TaRuRhTi (P4mm)

TaRuRhTi was derived from TaRuRhAl (P4mm; itself made from RuAl by substitution) by replacing Al by Ti.

How was it computed?
We optimised the atoms and lattice with plane-wave r2SCAN in our DFT code, keeping the symmetry. For comparison we relaxed it with PBEsol (our DFT code).

Computing times, on virtual CPUs of a shared Intel Xeon (Granite Rapids) server
Method | k-points | One run
r2SCAN (our DFT code) | 12×12×6 | 1.8 min on 1 CPU
PBEsol (our DFT code) | 12×12×6 | 52 s on 1 CPU
SCAN (VASP) | 12×12×6 | not given
One run is the wall time to compute the 4-atom cell from scratch, at fixed geometry with those k-points, plus any analysis of its bands, orbitals and charges, which differs between methods.

The plasma energy is the unscreened one, from the bands' slopes on the Fermi surface, which was sampled on a fine grid of its own, and not on the k-mesh. It is not the plasmon's energy, which is shifted by transitions between bands. Among metals that have been measured, Drude fits to optical data mostly come within 10% of such values for simple and noble metals. They are up to about 40% lower for transition metals and their compounds, and lower still for strongly correlated ones. The mean over directions is a root mean square. Spin-orbit coupling can matter with Ta: in tests on metals with 5d elements, it lowered the plasma energy by 5% typically and 17% at most. The product ρλ of resistivity and mean free path follows from the Fermi surface alone, which was sampled on a fine grid of its own, and not on the k-mesh. It assumes one mean free path λ for all electrons, and gives neither ρ nor λ by itself. The smaller it is, the less resistivity a thin film's or wire's surfaces add. As a guide to real films it is rough: among metals that have been measured, fits to resistivity against thickness match it for some, and are larger for most, at times tenfold. The mean over directions is a harmonic one. Spin-orbit coupling can matter with Ta: in tests on W and Pt, it raised ρλ by 10 to 25%.

Where are the atoms?
data_TaRuRhTi
_symmetry_space_group_name_H-M 'P4mm'
_symmetry_Int_Tables_number 99
_cell_length_a 2.978
_cell_length_b 2.978
_cell_length_c 6.818
_cell_angle_alpha 90
_cell_angle_beta 90
_cell_angle_gamma 90
loop_
_atom_site_label
_atom_site_fract_x
_atom_site_fract_y
_atom_site_fract_z
Ti1 0 0 0.0066
Ru1 0.5 0.5 0.2289
Rh1 0.5 0.5 0.7713
Ta1 0 0 0.4932

What is known of its stability?
At 0 K, the machine-learned potential PET-OMat-S finds no imaginary vibration in a supercell of 16 atoms.

What does the calculation predict?
Property | r2SCAN | PBEsol
Formation energy (eV/atom) | −0.607 | −0.552
Volume per atom (Å³) | 15.12 | 14.86
Drude plasma energy (mean over directions), in eV | 5.23 | 5.30
Resistivity times mean free path, ρλ (mean over directions), in 10⁻¹⁶ Ω m² | 8.5 | 8.3

It has no band gap in r2SCAN, and the states at the Fermi level are mainly Ta d and Ti d.